Relaxed structures: CuPtSb

In CuPtSb, every Cu atom was replaced by Zn, Pd or Ag. Each began in the structure of CuPtSb, and the atoms and the lattice relaxed within its symmetry.

CuPtSb (F-43m), relaxed in mBEEF (VASP):
{"group": "F-43m", "cell": {"a": 6.036}, "sites": [["Cu", "4c", 0.25, 0.25, 0.25], ["Pt", "4a", 0, 0, 0], ["Sb", "4d", 0.25, 0.25, 0.75]]}

CuPtSb (F-43m), relaxed in rSCAN (GPAW):
{"group": "F-43m", "cell": {"a": 6.097}, "sites": [["Cu", "4c", 0.25, 0.25, 0.25], ["Pt", "4a", 0, 0, 0], ["Sb", "4d", 0.25, 0.25, 0.75]]}

CuPtSb (F-43m), relaxed in HSE06 (our DFT code):
{"group": "F-43m", "cell": {"a": 6.094}, "sites": [["Cu", "4c", 0.25, 0.25, 0.25], ["Pt", "4a", 0, 0, 0], ["Sb", "4d", 0.25, 0.25, 0.75]]}

ZnPtSb (F-43m), relaxed in PBEsol (our DFT code):
{"group": "F-43m", "cell": {"a": 6.167}, "sites": [["Pt", "4a", 0, 0, 0], ["Sb", "4d", 0.25, 0.25, 0.75], ["Zn", "4c", 0.25, 0.25, 0.25]]}

ZnPtSb (F-43m), relaxed in mBEEF (VASP):
{"group": "F-43m", "cell": {"a": 6.147}, "sites": [["Pt", "4a", 0, 0, 0], ["Sb", "4d", 0.25, 0.25, 0.75], ["Zn", "4c", 0.25, 0.25, 0.25]]}

ZnPtSb (F-43m), relaxed in rSCAN (GPAW):
{"group": "F-43m", "cell": {"a": 6.193}, "sites": [["Pt", "4a", 0, 0, 0], ["Sb", "4d", 0.25, 0.25, 0.75], ["Zn", "4c", 0.25, 0.25, 0.25]]}

ZnPtSb (F-43m), relaxed in HSE06 (our DFT code):
{"group": "F-43m", "cell": {"a": 6.192}, "sites": [["Pt", "4a", 0, 0, 0], ["Sb", "4d", 0.25, 0.25, 0.75], ["Zn", "4c", 0.25, 0.25, 0.25]]}

ZnPtSb (F-43m), relaxed in LDA (SIESTA):
{"group": "F-43m", "cell": {"a": 6.141}, "sites": [["Pt", "4a", 0, 0, 0], ["Sb", "4d", 0.25, 0.25, 0.75], ["Zn", "4c", 0.25, 0.25, 0.25]]}

PdPtSb (F-43m), unstable to distortion according to a learned potential, relaxed in PBEsol (our DFT code):
{"group": "F-43m", "cell": {"a": 6.157}, "sites": [["Pd", "4c", 0.25, 0.25, 0.25], ["Pt", "4a", 0, 0, 0], ["Sb", "4d", 0.25, 0.25, 0.75]]}

PdPtSb (F-43m), unstable to distortion according to a learned potential, relaxed in mBEEF (VASP):
{"group": "F-43m", "cell": {"a": 6.133}, "sites": [["Pd", "4c", 0.25, 0.25, 0.25], ["Pt", "4a", 0, 0, 0], ["Sb", "4d", 0.25, 0.25, 0.75]]}

PdPtSb (F-43m), unstable to distortion according to a learned potential, relaxed in rSCAN (GPAW):
{"group": "F-43m", "cell": {"a": 6.199}, "sites": [["Pd", "4c", 0.25, 0.25, 0.25], ["Pt", "4a", 0, 0, 0], ["Sb", "4d", 0.25, 0.25, 0.75]]}

PdPtSb (F-43m), unstable to distortion according to a learned potential, relaxed in HSE06 (our DFT code):
{"group": "F-43m", "cell": {"a": 6.174}, "sites": [["Pd", "4c", 0.25, 0.25, 0.25], ["Pt", "4a", 0, 0, 0], ["Sb", "4d", 0.25, 0.25, 0.75]]}

PdPtSb (F-43m), unstable to distortion according to a learned potential, relaxed in LDA (SIESTA):
{"group": "F-43m", "cell": {"a": 6.13}, "sites": [["Pd", "4c", 0.25, 0.25, 0.25], ["Pt", "4a", 0, 0, 0], ["Sb", "4d", 0.25, 0.25, 0.75]]}

AgPtSb (F-43m), relaxed in PBEsol (our DFT code):
{"group": "F-43m", "cell": {"a": 6.27}, "sites": [["Ag", "4c", 0.25, 0.25, 0.25], ["Pt", "4a", 0, 0, 0], ["Sb", "4d", 0.25, 0.25, 0.75]]}

AgPtSb (F-43m), relaxed in LDA (VASP):
{"group": "F-43m", "cell": {"a": 6.226}, "sites": [["Ag", "4c", 0.25, 0.25, 0.25], ["Pt", "4a", 0, 0, 0], ["Sb", "4d", 0.25, 0.25, 0.75]]}

AgPtSb (F-43m), relaxed in mBEEF (VASP):
{"group": "F-43m", "cell": {"a": 6.257}, "sites": [["Ag", "4c", 0.25, 0.25, 0.25], ["Pt", "4a", 0, 0, 0], ["Sb", "4d", 0.25, 0.25, 0.75]]}

AgPtSb (F-43m), relaxed in rSCAN (GPAW):
{"group": "F-43m", "cell": {"a": 6.318}, "sites": [["Ag", "4c", 0.25, 0.25, 0.25], ["Pt", "4a", 0, 0, 0], ["Sb", "4d", 0.25, 0.25, 0.75]]}

AgPtSb (F-43m), relaxed in HSE06 (our DFT code):
{"group": "F-43m", "cell": {"a": 6.304}, "sites": [["Ag", "4c", 0.25, 0.25, 0.25], ["Pt", "4a", 0, 0, 0], ["Sb", "4d", 0.25, 0.25, 0.75]]}

AgPtSb (F-43m), held on the lattice of CuPtSb, relaxed in r2SCAN (our DFT code):
{"group": "F-43m", "cell": {"a": 6.094}, "sites": [["Ag", "4c", 0.25, 0.25, 0.25], ["Pt", "4a", 0, 0, 0], ["Sb", "4d", 0.25, 0.25, 0.75]]}

AgPtSb (F-43m), held on the lattice of CuPtSb, relaxed in PBEsol (our DFT code):
{"group": "F-43m", "cell": {"a": 6.064}, "sites": [["Ag", "4c", 0.25, 0.25, 0.25], ["Pt", "4a", 0, 0, 0], ["Sb", "4d", 0.25, 0.25, 0.75]]}

AgPtSb (F-43m), held on the lattice of CuPtSb, relaxed in mBEEF (VASP):
{"group": "F-43m", "cell": {"a": 6.035}, "sites": [["Ag", "4c", 0.25, 0.25, 0.25], ["Pt", "4a", 0, 0, 0], ["Sb", "4d", 0.25, 0.25, 0.75]]}

AgPtSb (F-43m), held on the lattice of CuPtSb, relaxed in rSCAN (GPAW):
{"group": "F-43m", "cell": {"a": 6.097}, "sites": [["Ag", "4c", 0.25, 0.25, 0.25], ["Pt", "4a", 0, 0, 0], ["Sb", "4d", 0.25, 0.25, 0.75]]}

AgPtSb (F-43m), held on the lattice of CuPtSb, relaxed in HSE06 (our DFT code):
{"group": "F-43m", "cell": {"a": 6.094}, "sites": [["Ag", "4c", 0.25, 0.25, 0.25], ["Pt", "4a", 0, 0, 0], ["Sb", "4d", 0.25, 0.25, 0.75]]}

AgPtSb (F-43m), held on the lattice of CuPtSb, relaxed in LDA (SIESTA):
{"group": "F-43m", "cell": {"a": 6.039}, "sites": [["Ag", "4c", 0.25, 0.25, 0.25], ["Pt", "4a", 0, 0, 0], ["Sb", "4d", 0.25, 0.25, 0.75]]}
